Relaxed structures: Ti4CoPd

Films of Ti4CoPd were cut with (110) or (101) faces. Each has the bulk's composition, and bare surfaces. The in-plane lattice was held at the bulk's, and all atoms relaxed.

The (110) surface of Ti4CoPd (P4/mmm), 8.5 Å film, spin-polarized, relaxed in r2SCAN:
24
Lattice="9.8764 0 0 0 4.2926 0 0 0 19.3467" pbc="T T F"
Ti 3.273 2.146 6.443
Ti 6.604 2.146 6.443
Ti 1.437 0 6.542
Pd 4.938 0 6.546
Ti 8.44 0 6.542
Co 0 2.146 6.632
Co 0 0 8.586
Ti 3.263 0 8.58
Ti 6.614 0 8.58
Ti 1.502 2.146 8.591
Pd 4.938 2.146 8.614
Ti 8.374 2.146 8.591
Pd 4.938 0 10.733
Ti 1.502 0 10.756
Ti 8.374 0 10.756
Co 0 2.146 10.76
Ti 3.263 2.146 10.766
Ti 6.614 2.146 10.766
Co 0 0 12.714
Ti 1.437 2.146 12.805
Pd 4.938 2.146 12.8
Ti 8.44 2.146 12.805
Ti 3.273 0 12.904
Ti 6.604 0 12.904

The (110) surface of Ti4CoPd (P4/mmm), 8.5 Å film, spin-polarized, relaxed in PBEsol:
24
Lattice="9.8292 0 0 0 4.2309 0 0 0 19.3467" pbc="T T F"
Pd 4.915 0 6.506
Ti 1.369 0 6.572
Ti 8.46 0 6.572
Ti 3.313 2.115 6.554
Ti 6.517 2.115 6.554
Co 0 2.115 6.741
Co 0 0 8.588
Ti 3.216 0 8.573
Ti 6.614 0 8.573
Ti 1.487 2.115 8.61
Pd 4.915 2.115 8.623
Ti 8.342 2.115 8.61
Ti 1.487 0 10.736
Pd 4.915 0 10.724
Ti 8.342 0 10.736
Co 0 2.115 10.759
Ti 3.216 2.115 10.774
Ti 6.614 2.115 10.774
Co 0 0 12.606
Ti 3.313 0 12.793
Ti 6.517 0 12.793
Ti 1.369 2.115 12.774
Pd 4.915 2.115 12.841
Ti 8.46 2.115 12.774

The (101) surface of Ti4CoPd (P4/mmm), 11.4 Å film, spin-polarized, relaxed in r2SCAN:
24
Lattice="10.3322 0 0 0 3.0353 0 0 0 23.5986" pbc="T T F"
Ti 6.813 0 6.601
Ti 0.391 1.518 6.581
Pd 4.597 1.518 7.383
Co 9.474 0 7.708
Ti 2.231 0 8.16
Ti 7.654 1.518 8.605
Ti 5.433 0 9.311
Ti 0.213 1.518 9.42
Pd 3.333 1.518 10.167
Co 8.62 0 10.425
Ti 6.68 1.518 11.348
Ti 1.461 0 11.381
Ti 4.49 0 12.218
Ti 9.604 1.518 12.251
Co 7.663 0 13.174
Pd 2.617 1.518 13.431
Ti 5.738 1.518 14.178
Ti 0.518 0 14.288
Ti 8.629 1.518 14.994
Ti 3.72 0 15.439
Co 6.809 0 15.891
Pd 1.354 1.518 16.216
Ti 9.47 0 16.998
Ti 5.56 1.518 17.017

The (101) surface of Ti4CoPd (P4/mmm), 11.4 Å film, spin-polarized, relaxed in PBEsol:
24
Lattice="10.2744 0 0 0 2.9917 0 0 0 23.5986" pbc="T T F"
Ti 0.439 1.496 6.613
Ti 6.769 0 6.69
Pd 4.581 1.496 7.442
Co 9.444 0 7.728
Ti 2.242 0 8.191
Ti 7.621 1.496 8.644
Ti 5.427 0 9.374
Ti 0.216 1.496 9.43
Pd 3.315 1.496 10.209
Co 8.557 0 10.447
Ti 1.431 0 11.37
Ti 6.659 1.496 11.379
Ti 4.487 0 12.228
Ti 9.534 1.496 12.22
Co 7.635 0 13.152
Pd 2.603 1.496 13.39
Ti 0.491 0 14.225
Ti 5.702 1.496 14.169
Ti 8.571 1.496 14.954
Ti 3.675 0 15.408
Co 6.748 0 15.87
Pd 1.336 1.496 16.156
Ti 9.423 0 16.909
Ti 5.478 1.496 16.986
